Relaxed structures: MgTiNi2Bi2

Films of MgTiNi2Bi2 with (11-20) faces were cut to different thicknesses. Each has the bulk's composition, and bare surfaces. Indices refer to the conventional cell of the ordered crystal (R3m). On the cubic axes of the simpler crystal in which Mg and Ti aren't told apart, (11-20) is of the type {110}. The in-plane lattice was held at the bulk's, and all atoms relaxed.

The (11-20) surface of MgTiNi2Bi2 (R3m), 4.3 Å film, relaxed in PBEsol (VASP):
12
Lattice="7.4709 0.0001 0 -2.4665 7.014 0 0 0 15.1463" pbc="T T F"
Bi 1.257 6.916 6.111
Bi -1.25 3.599 6.298
Ni 6.184 0.786 6.615
Mg 1.195 1.859 6.599
Ni 1.469 4.428 6.81
Ti 3.674 5.209 6.941
Ti 4.907 1.702 8.206
Ni 2.702 0.921 8.336
Ni 4.951 4.293 8.531
Mg -0.039 5.366 8.548
Bi -0.017 0.092 8.848
Bi 2.49 3.409 9.035

The (11-20) surface of MgTiNi2Bi2 (R3m), 6.4 Å film, relaxed in PBEsol (VASP):
18
Lattice="7.4709 0.0001 0 -2.4665 7.014 0 0 0 17.2927" pbc="T T F"
Bi 3.718 0.019 6.181
Bi 6.086 3.581 6.312
Mg 1.228 1.797 6.415
Ni 1.382 4.464 6.624
Ni 6.136 0.855 6.713
Ti 3.619 5.319 6.774
Bi 0.208 0.008 8.646
Ni 2.807 0.768 8.646
Ti 5.09 1.666 8.646
Bi 2.539 3.323 8.646
Ni 4.917 4.358 8.646
Mg 0.03 5.154 8.646
Ti 3.619 5.319 10.518
Ni 6.136 0.855 10.579
Ni 1.382 4.464 10.669
Mg 1.228 1.797 10.878
Bi 6.086 3.581 10.981
Bi 3.718 0.019 11.111

The (11-20) surface of MgTiNi2Bi2 (R3m), 8.6 Å film, relaxed in PBEsol (VASP):
24
Lattice="7.4709 0.0001 0 -2.4665 7.014 0 0 0 19.439" pbc="T T F"
Bi 3.688 0.007 6.191
Bi 6.107 3.586 6.324
Mg 1.195 1.807 6.502
Ni 1.405 4.461 6.613
Ni 6.084 0.866 6.73
Ti 3.641 5.308 6.766
Ni 2.684 0.839 8.597
Ti 5.015 1.702 8.601
Mg 0.05 5.225 8.55
Bi 2.542 3.411 8.67
Ni 4.947 4.355 8.673
Bi -2.363 7.011 8.684
Ni 6.18 0.848 10.766
Bi -1.13 3.504 10.755
Ni 1.451 4.346 10.842
Ti 3.782 5.209 10.838
Bi 1.309 6.918 10.769
Mg 1.284 1.718 10.889
Ti 4.874 1.801 12.673
Ni 4.851 4.373 12.709
Ni 2.639 0.954 12.826
Mg -0.039 5.314 12.937
Bi 7.341 0.079 13.115
Bi 2.454 3.514 13.248
